Relaxed structures: ThRh2Si2

In ThRh2Si2, one Si atom in 10 was replaced by Al, Ga or Bi. All runs used one cell of 25 atoms, in which the atoms and the lattice relaxed.

Al substituting for Si in ThRh2Si2 (I4/mmm), 1 in 10, relaxed in r2SCAN:
{"group": "I4", "cell": {"a": 9.214, "c": 10.126}, "sites": [["Al", "2a", 0, 0, 0.3728], ["Rh", "4b", 0, 0.5, 0.2506], ["Rh", "8c", 0.099, 0.7997, 0.7512], ["Rh", "8c", 0.102, 0.7961, 0.2467], ["Si", "2a", 0, 0, 0.6262], ["Si", "8c", 0.1004, 0.3003, 0.1231], ["Si", "8c", 0.1009, 0.3, 0.8779], ["Th", "2a", 0, 0, 0.0011], ["Th", "8c", 0.0999, 0.3016, 0.5008]]}

Al substituting for Si in ThRh2Si2 (I4/mmm), 1 in 10, relaxed in PBEsol:
{"group": "I4", "cell": {"a": 9.14, "c": 10.089}, "sites": [["Al", "2a", 0, 0, 0.3741], ["Rh", "4b", 0, 0.5, 0.2506], ["Rh", "8c", 0.099, 0.7997, 0.7513], ["Rh", "8c", 0.1019, 0.7962, 0.2465], ["Si", "2a", 0, 0, 0.6255], ["Si", "8c", 0.1005, 0.3005, 0.1224], ["Si", "8c", 0.101, 0.3001, 0.8786], ["Th", "2a", 0, 0, 0.001], ["Th", "8c", 0.1, 0.3017, 0.5009]]}

Al substituting for Si in ThRh2Si2 (I4/mmm), 1 in 10, relaxed in r2SCAN+rVV10:
{"group": "I4", "cell": {"a": 9.188, "c": 10.101}, "sites": [["Al", "2a", 0, 0, 0.3731], ["Rh", "4b", 0, 0.5, 0.2506], ["Rh", "8c", 0.099, 0.7997, 0.7512], ["Rh", "8c", 0.1019, 0.7961, 0.2468], ["Si", "2a", 0, 0, 0.6259], ["Si", "8c", 0.1004, 0.3003, 0.1228], ["Si", "8c", 0.1009, 0.3, 0.8782], ["Th", "2a", 0, 0, 0.0011], ["Th", "8c", 0.0999, 0.3016, 0.5007]]}

Ga substituting for Si in ThRh2Si2 (I4/mmm), 1 in 10, relaxed in r2SCAN:
{"group": "I4", "cell": {"a": 9.211, "c": 10.128}, "sites": [["Ga", "2a", 0, 0, 0.3803], ["Rh", "4b", 0, 0.5, 0.2499], ["Rh", "8c", 0.0992, 0.7994, 0.7509], ["Rh", "8c", 0.1019, 0.7962, 0.2463], ["Si", "2a", 0, 0, 0.6295], ["Si", "8c", 0.1002, 0.2999, 0.1225], ["Si", "8c", 0.1011, 0.3003, 0.8775], ["Th", "2a", 0, 0, 0.0003], ["Th", "8c", 0.1, 0.3018, 0.5004]]}

Ga substituting for Si in ThRh2Si2 (I4/mmm), 1 in 10, relaxed in PBEsol:
{"group": "I4", "cell": {"a": 9.135, "c": 10.093}, "sites": [["Ga", "2a", 0, 0, 0.3817], ["Rh", "4b", 0, 0.5, 0.2499], ["Rh", "8c", 0.0993, 0.7993, 0.751], ["Rh", "8c", 0.1017, 0.7966, 0.2462], ["Si", "2a", 0, 0, 0.6286], ["Si", "8c", 0.1003, 0.3001, 0.1218], ["Si", "8c", 0.1011, 0.3004, 0.8781], ["Th", "2a", 0, 0, 0.0002], ["Th", "8c", 0.1, 0.3016, 0.5004]]}

Ga substituting for Si in ThRh2Si2 (I4/mmm), 1 in 10, relaxed in r2SCAN+rVV10:
{"group": "I4", "cell": {"a": 9.184, "c": 10.102}, "sites": [["Ga", "2a", 0, 0, 0.3807], ["Rh", "4b", 0, 0.5, 0.25], ["Rh", "8c", 0.0992, 0.7994, 0.7508], ["Rh", "8c", 0.1018, 0.7964, 0.2464], ["Si", "2a", 0, 0, 0.6291], ["Si", "8c", 0.1002, 0.2999, 0.1222], ["Si", "8c", 0.101, 0.3002, 0.8777], ["Th", "2a", 0, 0, 0.0004], ["Th", "8c", 0.1, 0.3017, 0.5003]]}

Bi substituting for Si in ThRh2Si2 (I4/mmm), 1 in 10, relaxed in r2SCAN:
{"group": "I4", "cell": {"a": 9.287, "c": 10.248}, "sites": [["Bi", "2a", 0, 0, 0.3912], ["Rh", "4b", 0, 0.5, 0.2488], ["Rh", "8c", 0.0997, 0.7969, 0.7547], ["Rh", "8c", 0.1043, 0.7896, 0.2349], ["Si", "2a", 0, 0, 0.652], ["Si", "8c", 0.1021, 0.302, 0.8769], ["Si", "8c", 0.1031, 0.3029, 0.1199], ["Th", "2a", 0, 0, 0.9998], ["Th", "8c", 0.1017, 0.3075, 0.5033]]}

Bi substituting for Si in ThRh2Si2 (I4/mmm), 1 in 10, relaxed in PBEsol:
{"group": "I4", "cell": {"a": 9.204, "c": 10.213}, "sites": [["Bi", "2a", 0, 0, 0.3917], ["Rh", "4b", 0, 0.5, 0.2489], ["Rh", "8c", 0.1001, 0.7967, 0.7547], ["Rh", "8c", 0.1038, 0.7906, 0.2355], ["Si", "2a", 0, 0, 0.6507], ["Si", "8c", 0.1023, 0.3022, 0.8775], ["Si", "8c", 0.1031, 0.303, 0.1192], ["Th", "2a", 0, 0, 0.9995], ["Th", "8c", 0.1017, 0.3073, 0.5031]]}

Bi substituting for Si in ThRh2Si2 (I4/mmm), 1 in 10, relaxed in r2SCAN+rVV10:
{"group": "I4", "cell": {"a": 9.253, "c": 10.228}, "sites": [["Bi", "2a", 0, 0, 0.3914], ["Rh", "4b", 0, 0.5, 0.2489], ["Rh", "8c", 0.0998, 0.7969, 0.7546], ["Rh", "8c", 0.1041, 0.7901, 0.2353], ["Si", "2a", 0, 0, 0.6514], ["Si", "8c", 0.1022, 0.3021, 0.8772], ["Si", "8c", 0.1031, 0.3029, 0.1196], ["Th", "2a", 0, 0, 0.9998], ["Th", "8c", 0.1017, 0.3074, 0.5032]]}
